Relaxed structures: PrCoSi

In PrCoSi, every Co atom was replaced by Ni, Rh or Ir. Each began in the structure of PrCoSi, and the atoms and the lattice relaxed within its symmetry.

PrCoSi (P4/nmm), spin-polarized, relaxed in PBEsol (VASP):
{"group": "P4/nmm", "origin": 2, "cell": {"a": 3.936, "c": 6.761}, "sites": [["Co", "2a", 0.25, 0.75, 0], ["Pr", "2c", 0.25, 0.25, 0.6723], ["Si", "2c", 0.25, 0.25, 0.1765]]}

PrCoSi (P4/nmm), spin-polarized, relaxed in r2SCAN (VASP) (doubtful):
{"group": "P4/nmm", "origin": 2, "cell": {"a": 4.02, "c": 7.046}, "sites": [["Co", "2a", 0.25, 0.75, 0], ["Pr", "2c", 0.25, 0.25, 0.6842], ["Si", "2c", 0.25, 0.25, 0.1605]]}

PrNiSi (P4/nmm), spin-polarized, relaxed in r2SCAN (VASP):
{"group": "P4/nmm", "origin": 2, "cell": {"a": 4.104, "c": 6.782}, "sites": [["Ni", "2a", 0.25, 0.75, 0], ["Pr", "2c", 0.25, 0.25, 0.6774], ["Si", "2c", 0.25, 0.25, 0.1704]]}

PrIrSi (P4/nmm), spin-polarized, relaxed in r2SCAN (VASP):
{"group": "P4/nmm", "origin": 2, "cell": {"a": 4.1, "c": 7.319}, "sites": [["Ir", "2a", 0.25, 0.75, 0], ["Pr", "2c", 0.25, 0.25, 0.6709], ["Si", "2c", 0.25, 0.25, 0.1802]]}

PrRhSi (P4/nmm), held on the lattice of PrCoSi, spin-polarized, relaxed in PBEsol (VASP):
{"group": "P4/nmm", "origin": 2, "cell": {"a": 3.937, "c": 6.765}, "sites": [["Pr", "2c", 0.25, 0.25, 0.6516], ["Rh", "2a", 0.25, 0.75, 0], ["Si", "2c", 0.25, 0.25, 0.1992]]}

PrRhSi (P4/nmm), held on the lattice of PrCoSi, spin-polarized, relaxed in r2SCAN (VASP):
{"group": "P4/nmm", "origin": 2, "cell": {"a": 4.041, "c": 6.914}, "sites": [["Pr", "2c", 0.25, 0.25, 0.6598], ["Rh", "2a", 0.25, 0.75, 0], ["Si", "2c", 0.25, 0.25, 0.1889]]}
